Computed properties of Li6CTe (P-6m2)

This crystal was modelled from Ag6CSe (P-6m2; itself made from Li3Sb by substitution) by replacing Se by Te, then replacing Ag by Li.

GPAW relaxed the cell in PBE, with GPAW's PBE PAW data sets, plane waves to 550 eV, Gaussian smearing of 0.1 eV. A copy was also relaxed with the machine-learned potential PET-OMat-S.

Computing times, on virtual CPUs of a shared server
Method | k-points | One run
PBE (GPAW) | 11×11×5 | 42 s on 2 CPUs
PET-OMat-S | n/a | under 1 s on 1 CPU
One run is the wall time to compute the 8-atom cell from scratch, at fixed geometry with those k-points, plus any analysis of its bands, orbitals and charges, which differs between methods.

A machine-learned potential finds that this structure, once disturbed, distorts and gains at least 61 meV per atom. The density of states is a broadened average over interpolated bands, and can be 20% or more from the value at the Fermi level itself. The formation energy's elemental references include diamond-cubic C.

data_Li6CTe
_symmetry_space_group_name_H-M 'P-6m2'
_symmetry_Int_Tables_number 187
_cell_length_a 4.305
_cell_length_b 4.305
_cell_length_c 7.799
_cell_angle_alpha 90
_cell_angle_beta 90
_cell_angle_gamma 120
loop_
_atom_site_label
_atom_site_fract_x
_atom_site_fract_y
_atom_site_fract_z
C1 0.3333 0.6667 0
Te1 0.6667 0.3333 0.5
Li1 0.3333 0.6667 0.2659
Li2 0.6667 0.3333 0.1393
Li3 0 0 0
Li4 0 0 0.5

Method | Formation energy (eV/atom) | Volume per atom (Å³) | Density of states at E_F (states/eV per atom)
PBE | −0.119 | 15.65 | 0.10
PET-OMat-S | −0.133 | 15.49 | n/a

It has no band gap in PBE.

At 0 K, PET-OMat-S finds it unstable, with imaginary vibration at the zone centre (down to 95i cm⁻¹).